Computed properties of Li4CoZnIn2 (R3m)

This crystal was built from Li4CoCuIn2 (R3m; itself made from Li2PtIn by substitution) by replacing Cu by Zn.

PBEsol: plane-wave DFT, gave the structure
MACE-MPA-0: machine-learned potential, relaxed for itself

Computing times, on virtual CPUs of a shared Intel Xeon (Granite Rapids) server
Method | k-points | One run
PBEsol | 10×10×10 | 78 s on 2 CPUs
r2SCAN+rVV10 | 10×10×10 | 3.4 min on 1 CPU
MACE-MPA-0 | n/a | under 1 s on 1 CPU
One run is the wall time to compute the 8-atom cell from scratch, at fixed geometry with those k-points, plus any analysis of its bands, orbitals and charges, which differs between methods.

The density of states is a broadened average over interpolated bands, and can be 20% or more from the value at the Fermi level itself. The properties listed below are for a state with no moment on Co.

The crystal is trigonal, R3m (No. 160, hexagonal axes), with a = 4.401 Å, c = 21.748 Å. Its sites are Li 3a (0, 0, 0.7501), 3a (0, 0, 0.3729), 3a (0, 0, 0.2509), 3a (0, 0, 0.8760); Co 3a (0, 0, 0.9995); Zn 3a (0, 0, 0.5003); In 3a (0, 0, 0.1196), 3a (0, 0, 0.6307).

At 0 K, MACE-MPA-0 finds no imaginary vibration in a supercell of 32 atoms.

Method | Formation energy (eV/atom) | Volume per atom (Å³) | Bulk modulus (GPa) | Density of states at E_F (states/eV per atom)
PBEsol | −0.143 | 15.20 | n/a | 0.45
MACE-MPA-0 | −0.150 | 16.06 | 46 | n/a

It has no band gap in PBEsol, and the states at the Fermi level are mainly Co d and In p.